Crystal record: Sr4MgZn3 (I4/mmm)

Sr4MgZn3 was built from Sr4MgZn3 (P4/mmm) by rearranging the Mg and Zn atoms into a pattern of space group I4/mmm.

We optimised the atoms and lattice with plane-wave r2SCAN in VASP, keeping the symmetry. We then ran the hybrid HSE06 (VASP) on the result. For comparison we relaxed it with PBEsol (VASP) and the machine-learned potential PET-OMAD-S.

Computing times, on virtual CPUs of a shared Intel Xeon server
Method | k-points | One run
r2SCAN (VASP) | 4×4×4 | not given
r2SCAN (GPAW) | 4×4×4 | 35 min on 8 CPUs
PBEsol (VASP) | 4×4×4 | not given
r2SCAN-L (VASP) | 4×4×4 | not given
HSE06 (VASP) | 4×4×4 | not given
PET-OMAD-S | n/a | under 1 s on 1 CPU
One run is the wall time to compute the 16-atom cell from scratch, at fixed geometry with those k-points, plus any analysis of its bands, orbitals and charges, which differs between methods. HSE06 (VASP) takes its exact exchange from every second k-point along each axis.

HSE06 tends to make a metal's bands too wide and its moments too large, so a GGA is often nearer to measurement. The density of states is a broadened average over interpolated bands, and can be 20% or more from the value at the Fermi level itself.

{"space_group": "I4/mmm (No. 139)", "abc_angstrom": [7.917, 7.917, 15.784], "angles": [90, 90, 90], "sites": [["Mg", "4e", 0, 0, 0.1146], ["Zn", "4e", 0, 0, 0.3658], ["Zn", "8g", 0, 0.5, 0.1246], ["Sr", "8h", 0.2641, 0.2641, 0], ["Sr", "8f", 0.25, 0.25, 0.25]]}

At 0 K, PET-OMAD-S finds no imaginary vibration in a supercell of 64 atoms. In r2SCAN another ordering, of space group Cmmm, lies 8 meV/atom lower.

Property | r2SCAN | HSE06 | PBEsol | PET-OMAD-S
Formation energy (eV/atom) | −0.119 | n/a | −0.105 | −0.117
Volume per atom (Å³) | 30.92 | n/a | 29.56 | 29.49
Bulk modulus (GPa) | n/a | n/a | n/a | 26
Density of states within 0.4 eV of E_F (states/eV per atom) | 0.74 | 0.63 | 0.75 | n/a

It has no band gap in r2SCAN, and the states at the Fermi level are mainly Zn p and Sr d. It has none in HSE06 either.